Crystal record: CsRbSe (P42/mmc)

The starting structure is a calculated one from the Open Quantum Materials Database.

VASP relaxed the cell in PBEsol, with PBE PAW potentials (Se, Rb_sv, Cs_sv), a 520 eV cutoff, Gaussian smearing of 0.02 eV. A copy was also relaxed with the hybrid HSE06 (VASP), the machine-learned potential PET-OMat-S and r2SCAN (GPAW).

Computing times, on virtual CPUs of a shared Intel Xeon server
Method | k-points | One run
PBEsol (VASP) | 5×5×3 | not given
r2SCAN (GPAW) | 5×5×3 | 2.1 min on 2 CPUs
mBEEF (VASP) | 5×5×3 | not given
revM11 (VASP) | 3×3×2 | not given
HSE06 (VASP) | 3×3×2 | not given
PET-OMat-S | n/a | under 1 s on 1 CPU
One run is the wall time to compute the 6-atom cell from scratch, at fixed geometry with those k-points, plus any analysis of its bands, orbitals and charges, which differs between methods. Semilocal runs correct the energies, forces and stresses of HSE06 (VASP) for a coarse k-mesh, and a single run's time leaves them out.

The HSE06 k-mesh is coarse, which can put its gap about 0.05 eV off.

Tetragonal, P42/mmc (No. 131), with a = 5.767 Å, c = 8.138 Å
Se 2c (0, 1/2, 0)
Rb 2f (1/2, 1/2, 1/4)
Cs 2e (0, 0, 1/4)

At 0 K, PBEsol finds no imaginary vibration at the zone centre.

Property | PBEsol | HSE06 | PET-OMat-S | r2SCAN
Band gap (eV) | 1.61 | 2.46 | n/a | 1.97
Formation energy (eV/atom) | −1.066 | −1.156 | −1.065 | −1.263
Volume per atom (Å³) | 45.11 | 47.29 | 48.30 | 47.12
Mean static permittivity | 6.7 | n/a | n/a | n/a
Bulk modulus (GPa) | 14 | n/a | 13 | 14
Harmonic-mean electron mass (m_e) | 0.319 | 0.336 | n/a | 0.342
Harmonic-mean hole mass (m_e) | 1.82 | 1.98 | n/a | 2.09
Mean electronic permittivity | 3.55 | n/a | n/a | n/a
Shear modulus (GPa) | 6 | n/a | 5 | 5
Debye temperature from elasticity (K) | 117 | n/a | 112 | 114
Highest TO phonon at Γ (cm⁻¹) | 106 | 105 | 100 | 107

In PBEsol the gap is indirect; the valence edge is mainly Se p; the conduction edge is mainly Se s, Rb s and Cs s. revM11 typically makes a semiconductor's gap 4.3 eV too wide. The hybrid revM11 in the program VASP disagrees on the band gap, giving 5.78 eV.